Relaxed structures: CdIrSn2

In CdIrSn2, a fraction x of the Sn atoms was replaced by Al. Every composition used one cell of 8 atoms with 4 of these sites, and the atoms and the lattice relaxed.

CdIrSn2 (Cmcm), relaxed in SOGGA (VASP):
{"group": "Cmcm", "cell": {"a": 4.039, "b": 9.844, "c": 8.15}, "sites": [["Cd", "4c", 0, 0.0673, 0.75], ["Ir", "4c", 0, 0.2184, 0.25], ["Sn", "8f", 0, 0.3588, 0.5464]]}

Cd2Ir2AlSn3 (Cm), relaxed in PBEsol (VASP):
{"group": "Cm", "cell": {"a": 9.761, "b": 3.974, "c": 8.103, "beta": 90.76}, "sites": [["Al", "2a", 0.3437, 0, 0.0524], ["Cd", "2a", 0.0632, 0, 0.2326], ["Cd", "2a", 0.437, 0.5, 0.7727], ["Ir", "2a", 0.2265, 0, 0.7536], ["Ir", "2a", 0.2824, 0.5, 0.2415], ["Sn", "2a", 0.1385, 0.5, 0.9529], ["Sn", "2a", 0.1456, 0.5, 0.5438], ["Sn", "2a", 0.3632, 0, 0.4506]]}

Cd2Ir2AlSn3 (Cm), relaxed in SOGGA (VASP):
{"group": "Cm", "cell": {"a": 9.729, "b": 3.952, "c": 8.072, "beta": 90.82}, "sites": [["Al", "2a", 0.3447, 0, 0.0523], ["Cd", "2a", 0.0628, 0, 0.2321], ["Cd", "2a", 0.4373, 0.5, 0.7731], ["Ir", "2a", 0.2268, 0, 0.753], ["Ir", "2a", 0.2815, 0.5, 0.2423], ["Sn", "2a", 0.1387, 0.5, 0.9527], ["Sn", "2a", 0.145, 0.5, 0.5437], ["Sn", "2a", 0.3632, 0, 0.4508]]}

CdIrAlSn (Cmc21), relaxed in PBEsol (VASP):
{"group": "Cmc2_1", "cell": {"a": 3.97, "b": 9.66, "c": 7.801}, "sites": [["Al", "4a", 0, 0.3383, 0.5489], ["Cd", "4a", 0, 0.0644, 0.7566], ["Ir", "4a", 0, 0.2215, 0.2432], ["Sn", "4a", 0, 0.3734, 0.9512]]}

CdIrAlSn (Cmc21), relaxed in SOGGA (VASP):
{"group": "Cmc2_1", "cell": {"a": 3.95, "b": 9.626, "c": 7.784}, "sites": [["Al", "4a", 0, 0.3394, 0.549], ["Cd", "4a", 0, 0.0642, 0.7565], ["Ir", "4a", 0, 0.222, 0.2435], ["Sn", "4a", 0, 0.3727, 0.951]]}

Cd2Ir2Al3Sn (Cm), relaxed in PBEsol (VASP):
{"group": "Cm", "cell": {"a": 9.705, "b": 3.824, "c": 7.734, "beta": 92.35}, "sites": [["Al", "2a", 0.1625, 0.5, 0.9438], ["Al", "2a", 0.3478, 0, 0.4532], ["Al", "2a", 0.3499, 0, 0.0618], ["Cd", "2a", 0.0549, 0, 0.215], ["Cd", "2a", 0.4484, 0.5, 0.7807], ["Ir", "2a", 0.2342, 0, 0.7586], ["Ir", "2a", 0.2742, 0.5, 0.2469], ["Sn", "2a", 0.1282, 0.5, 0.5399]]}

Cd2Ir2Al3Sn (Cm), relaxed in SOGGA (VASP):
{"group": "Cm", "cell": {"a": 9.688, "b": 3.782, "c": 7.744, "beta": 92.12}, "sites": [["Al", "2a", 0.1604, 0.5, 0.945], ["Al", "2a", 0.3491, 0, 0.4529], ["Al", "2a", 0.3509, 0, 0.0601], ["Cd", "2a", 0.0542, 0, 0.2167], ["Cd", "2a", 0.4488, 0.5, 0.78], ["Ir", "2a", 0.2347, 0, 0.7579], ["Ir", "2a", 0.2733, 0.5, 0.247], ["Sn", "2a", 0.1287, 0.5, 0.5404]]}

CdIrAl2 (Cmcm), relaxed in PBEsol (VASP):
{"group": "Cmcm", "cell": {"a": 3.692, "b": 9.704, "c": 7.607}, "sites": [["Al", "8f", 0, 0.3512, 0.5539], ["Cd", "4c", 0, 0.0445, 0.75], ["Ir", "4c", 0, 0.2384, 0.25]]}

CdIrAl2 (Cmcm), relaxed in SOGGA (VASP):
{"group": "Cmcm", "cell": {"a": 3.662, "b": 9.687, "c": 7.606}, "sites": [["Al", "8f", 0, 0.352, 0.5534], ["Cd", "4c", 0, 0.0442, 0.75], ["Ir", "4c", 0, 0.2388, 0.25]]}
